Magnetic moments of Ba2LaNi3O7 (Pmmm)

The starting structure is that of Ba2LaCu3O7 (Pmmm), with Cu replaced by Ni.

VASP relaxed the atoms and the lattice in PBE+U, with PBE PAW potentials (O, Ni_pv, Ba_sv_GW, La), a 520 eV cutoff, Gaussian smearing of 0.05 eV, U = 6.2 eV on Ni d and 6×6×2 k-points along the computed cell's own vectors. r2SCAN was run once at that geometry, with no U, from the same starting spins. The spins are collinear and spin–orbit coupling is left out, so no moment has an orbital part. An atom's moment is the part within a sphere round it, so the atoms' moments needn't add up to the cell's. In a test, such moments on V to Ni lay typically 0.2 to 0.4 μB from measured ordered moments. In a test, a search of spin orders like the one below ended with antiparallel spins for three in four known antiferromagnets, and with parallel ones for seven in eight ferromagnets.

Computing times, on virtual CPUs of a shared server
Method | k-points | Work | Runs | Total CPU time
PBE+U (VASP) | 6×6×2 | 1 cell of 13 atoms, relaxed | 18 | 36 h
r2SCAN (VASP) | 6×6×2 | 1 cell of 13 atoms, fixed geometry | 1 | 90 min
A total includes any relaxation, mostly from another method's geometry, and further runs for band edges, spin states, other properties or references, whose cells and meshes can differ.

In a metal, r2SCAN tends to overstate moments. The PBE+U formation energy is against the pure elements, each relaxed by the same method but with no U on Ni. It includes the fitted corrections of Wang et al. (2021) that the Materials Project uses: −0.687 eV for each O and −2.541 eV for each Ni. In a test on known compounds, such values lay typically 0.05 eV per atom from measured enthalpies, and over 0.18 in one case of ten. It doesn't show whether the crystal is stable against other compounds.

The crystal is orthorhombic (Pmmm). Its 13-atom cell in JSON:
{"lattice_angstrom": [[3.9322, 0.0, 0.0], [0.0, 4.0404, 0.0], [0.0, 0.0, 11.6487]], "species": ["O", "O", "O", "O", "O", "O", "O", "Ni", "Ni", "Ni", "Ba", "Ba", "La"], "fractional": [[0.5, 0.5, 0.8401], [0.5, 0.0, 0.0], [0.5, 0.0, 0.3661], [0.0, 0.5, 0.6332], [0.5, 0.5, 0.1599], [0.5, 0.0, 0.6339], [0.0, 0.5, 0.3668], [0.5, 0.5, 0.3337], [0.5, 0.5, 0.6663], [0.5, 0.5, 0.0], [0.0, 0.0, 0.1793], [0.0, 0.0, 0.8207], [0.0, 0.0, 0.5]]}

Spin moments in μB, in the same order of atoms:
PBE+U: 0.04 −0.07 −0.02 −0.02 0.04 −0.02 −0.02 1.69 1.69 1.58 0.00 0.00 0.01
r2SCAN: 0.17 −0.02 0.05 0.05 0.17 0.05 0.05 1.50 1.50 1.28 0.00 0.00 0.00

Net spin moment of the 13-atom cell: PBE+U gives 5.00 μB, r2SCAN gives 4.96 μB
Formation energy: PBE+U gives −2.218 eV/atom
Volume: PBE+U gives 14.24 Å³ per atom

In PBE+U the state given has parallel spins, and no gap or one of under 0.1 eV. Its spins started with sizes of 1 μB on Ni. The crystal was first relaxed from a start with parallel spins, and two other patterns of signs were then tried at that geometry. The first state is the one given. The nearest other had antiparallel spins that cancel, and lay 6 meV per atom of Ni above it. So small a difference leaves the true order open. The relaxation kept the symmetry of the atoms and their starting spins. Any distortions of under 0.02 Å were then averaged out.